Computed properties of Bi2MnAlO6 (P4/mmm)

This crystal was built from La2FeAlO6 (P4/mmm; itself made from LaAlO3 by substitution) by replacing Fe by Mn, then replacing La by Bi.

How was it computed?
VASP relaxed the cell in LDA, with PBE PAW potentials (O, Al, Mn_pv, Bi_d), a 520 eV cutoff, Gaussian smearing of 0.1 eV. A copy was also relaxed with the machine-learned potential PET-OMat-S.

Computing times, on virtual CPUs of a shared server
Method | k-points | One run
LDA (VASP) | 8×8×4 | 3 min on 2 CPUs
PET-OMat-S | n/a | under 1 s on 1 CPU
One run is the wall time to compute the 10-atom cell from scratch, at fixed geometry with those k-points, plus any analysis of its bands, orbitals and charges, which differs between methods.

A machine-learned potential finds that this structure, once disturbed, distorts and gains at least 119 meV per atom. The density of states is a broadened average over interpolated bands, and can be 20% or more from the value at the Fermi level itself. LDA often misses the gap of magnetic compounds like this one. The formation energy's elemental references include antiferromagnetic fcc Mn. Bulk Bi2MnAlO6 was computed with parallel spins. At its relaxed geometry under LDA, one antiparallel start ends about 165 meV per magnetic atom higher, and no other order was tried.

Where are the atoms?
The crystal is tetragonal (P4/mmm). Its primitive cell in extended XYZ format, in Å:
10
Lattice="3.7566 0 0 0 3.7566 0 0 0 7.4932" pbc="T T T"
O 0 1.878 0
O 0 0 1.879
O 1.878 0 0
O 0 1.878 3.747
O 0 0 5.614
O 1.878 0 3.747
Al 0 0 3.747
Mn 0 0 0
Bi 1.878 1.878 1.887
Bi 1.878 1.878 5.606

What is known of its stability?
At 0 K, PET-OMat-S finds it unstable, with imaginary vibration at the zone centre (down to 185i cm⁻¹).

What does the calculation predict?
Property | Method and value
Formation energy (eV/atom) | LDA gives −2.023
Spin moment per atom (μB) | LDA gives 0.27
Volume per atom (Å³) | LDA gives 10.57, PET-OMat-S gives 11.43
Density of states at E_F (states/eV per atom) | LDA gives 0.35

It has no band gap in LDA, and the states at the Fermi level are mainly Mn d. With 11×11×6 k-points in place of 8×8×4, LDA gives a spin moment per atom of 0.31 μB and a density of states at E_F of 0.29 states/eV per atom.